Computed properties of Cs2MgI3Cl (Immm)

This crystal was modelled from Cs2MgCl4 (I4/mmm) by replacing 75% of the Cl by I in an ordered pattern.

How was it computed?
Our DFT code relaxed the cell in r2SCAN, with our DFT code's soft PAW datasets, plane waves to 500 eV, Gaussian smearing of 0.02 eV. A copy was also relaxed with the hybrid HSE06 (VASP) and PBEsol (VASP).

Computing times, on virtual CPUs of a shared AMD EPYC server
Method | k-points | One run
r2SCAN (our DFT code) | 5×5×5 | 76 s on 1 CPU
PBEsol (VASP) | 5×5×5 | not given
HSE06 (VASP) | 3×3×3 | not given
One run is the wall time to compute the 7-atom cell from scratch, at fixed geometry with those k-points, plus any analysis of its bands, orbitals and charges, which differs between methods. Semilocal runs correct the energies, forces and stresses of HSE06 (VASP) for a coarse k-mesh, and a single run's time leaves them out.

Spin-orbit coupling is left out of the properties listed below, though the crystal holds I. The formation energy's elemental references include the I2 molecule. The HSE06 k-mesh is coarse, which can put its gap about 0.05 eV off.

Where are the atoms?
The crystal is orthorhombic (Immm). Its primitive cell in extended XYZ format, in Å:
7
Lattice="0 -5.1157 0 -5.9404 0 0 2.9702 -2.5579 -9.6581" pbc="T T T"
Mg 0 0 0
Cl 0 -2.558 0
I -2.97 0 0
I -2.97 -2.558 -6.693
I 0 -5.116 -2.966
Cs -2.97 -2.558 -2.779
Cs 0 -5.116 -6.88

What is known of its stability?
At 0 K, r2SCAN finds no imaginary vibration at the zone centre, though the machine-learned potential PET-OMAD-S finds a vibration that is very soft or unstable.

What does the calculation predict?
Property | Method and value
Band gap (eV) | r2SCAN gives 3.81, HSE06 gives 4.13, PBEsol gives 3.19
Formation energy (eV/atom) | r2SCAN gives −1.833, HSE06 gives −1.674, PBEsol gives −1.647
Volume per atom (Å³) | r2SCAN gives 41.93, HSE06 gives 42.25, PBEsol gives 40.13
Mean static permittivity | r2SCAN gives 8.3, PBEsol gives 8.6
Bulk modulus (GPa) | PBEsol gives 16

In r2SCAN the gap is indirect; the valence edge is mainly I p.